Ag5Bi (R32)

Ag5Bi was derived from Au5Sb (R32; itself made from Au5Sn by substitution) by replacing Sb by Bi, then replacing Au by Ag.

VASP relaxed the cell in PBE, with PBE PAW potentials (Ag, Bi_d), a 450 eV cutoff, Gaussian smearing of 0.1 eV. A copy was also relaxed with the machine-learned potential PET-OMat-S.

Computing times, on virtual CPUs of a shared server
Method | k-points | One run
PBE (VASP) | 9×9×9 | 3.3 min on 1 CPU
PET-OMat-S | n/a | under 1 s on 1 CPU
One run is the wall time to compute the 6-atom cell from scratch, at fixed geometry with those k-points, plus any analysis of its bands, orbitals and charges, which differs between methods.

The density of states is a broadened average over interpolated bands, and can be 20% or more from the value at the Fermi level itself.

The crystal is trigonal (R32). Its primitive cell in JSON:
{"lattice_angstrom": [[1.5449, 4.8451, -2.6758], [-3.0897, 4.8451, 0.0], [1.5449, 4.8451, 2.6758]], "species": ["Bi", "Ag", "Ag", "Ag", "Ag", "Ag"], "fractional": [[0.0, 0.0, 0.0], [0.6692, 0.6692, 0.6692], [0.5, 0.1817, 0.8183], [0.8183, 0.5, 0.1817], [0.1817, 0.8183, 0.5], [0.3308, 0.3308, 0.3308]]}

Property | PBE | PET-OMat-S
Formation energy (eV/atom) | 0.058 | 0.065
Volume per atom (Å³) | 20.03 | 20.03
Bulk modulus (GPa) | n/a | 69
Density of states within 0.4 eV of E_F (states/eV per atom) | 0.31 | n/a

It has no band gap in PBE. Local-orbital LDA in the program SIESTA disagrees on the volume per atom, giving 17.94 Å³.

At 0 K, PET-OMat-S finds no imaginary vibration in a supercell of 48 atoms. In PBE it is unstable against its elements.